Tetragonal Y2Sc3In2N7 from first principles

The starting structure is that of ScN (Fm-3m), with 2/7 of the Sc replaced by In and 2/7 of the Sc replaced by Y in one ordered arrangement.

The geometry is from r2SCAN (VASP, 520 eV cutoff) under symmetry constraints. Values from PBEsol (VASP) and the machine-learned potential PET-MAD-S 1.6 follow a separate relaxation.

Computing times, on virtual CPUs of a shared Intel Xeon server
Method | k-points | One run
r2SCAN (VASP) | 7×7×7 | 4.5 min on 4 CPUs
PBEsol (VASP) | 7×7×7 | 2.2 min on 4 CPUs
MS2 (VASP) | 7×7×7 | 11 min on 2 CPUs
TASK (VASP) | 7×7×7 | 32 min on 2 CPUs
HSE06 (VASP) | 4×4×4 | 39 min on 16 CPUs
PET-MAD-S 1.6 | n/a | under 1 s on 1 CPU
One run is the wall time to compute the 14-atom cell from scratch, at fixed geometry with those k-points, plus any analysis of its bands, orbitals and charges, which differs between methods. Semilocal runs correct the energies, forces and stresses of HSE06 (VASP) for a coarse k-mesh, and a single run's time leaves them out.

The crystal is tetragonal (I4mm). Its primitive cell in POSCAR format:
Y2Sc3In2N7
1.0
0 -3.3187 0
-3.3187 0 0
1.6594 -1.6594 -16.2749
N Sc Y In
7 3 2 2
Direct
0.9262 0.0738 0.1476
0.353 0.647 0.294
0.7873 0.2127 0.4253
0.2163 0.7837 0.5674
0.6466 0.3534 0.7069
0.0688 0.9312 0.8623
0.4993 0.5007 0.0013
0.9995 0.0005 0.001
0.8541 0.1459 0.2917
0.2863 0.7137 0.4274
0.4268 0.5732 0.1465
0.5723 0.4277 0.8554
0.7171 0.2829 0.5658
0.1463 0.8537 0.7074

Y has 6 N at 2.35 to 2.42 Å; Sc has 6 N at 2.17 to 2.39 Å; In has 6 N at 2.28 to 2.52 Å.

Formation energy (eV/atom): r2SCAN gives −1.464, PBEsol gives −1.345, PET-MAD-S 1.6 gives −1.462
Bulk modulus (GPa): PET-MAD-S 1.6 gives 165

At 0 K, PET-MAD-S 1.6 finds no imaginary vibration in a supercell of 56 atoms.